Relaxed structures: V3Pt

Biaxial strain was applied to V3Pt in the (110) plane. Positive strain is tensile. The atoms and the rest of the lattice relaxed, so that the only stress is the imposed one.

V3Pt (Pm-3n), -1.5% biaxial strain in the (110) plane, relaxed in PBE (VASP):
{"group": "Cccm", "cell": {"a": 6.701, "b": 6.898, "c": 4.739}, "sites": [["Pt", "4e", 0.25, 0.25, 0], ["V", "4b", 0, 0.5, 0.25], ["V", "8l", 0.1257, 0.1233, 0.5]]}

V3Pt (Pm-3n), +1.5% biaxial strain in the (110) plane, relaxed in PBE (VASP):
{"group": "Cccm", "cell": {"a": 6.716, "b": 6.905, "c": 4.883}, "sites": [["Pt", "4e", 0.25, 0.25, 0], ["V", "4b", 0, 0.5, 0.25], ["V", "8l", 0.1266, 0.1245, 0.5]]}

V3Pt (Pm-3n), +3% biaxial strain in the (110) plane, relaxed in PBE (VASP):
{"group": "Cccm", "cell": {"a": 6.634, "b": 7.007, "c": 4.955}, "sites": [["Pt", "4e", 0.25, 0.25, 0], ["V", "4b", 0, 0.5, 0.25], ["V", "8l", 0.1282, 0.1243, 0.5]]}

V3Pt (Pm-3n), +3% biaxial strain in the (110) plane, other dimensions held, relaxed in PBE (VASP):
{"group": "Cccm", "cell": {"a": 6.803, "b": 7.007, "c": 4.955}, "sites": [["Pt", "4e", 0.25, 0.25, 0], ["V", "4b", 0, 0.5, 0.25], ["V", "8l", 0.1266, 0.1247, 0.5]]}
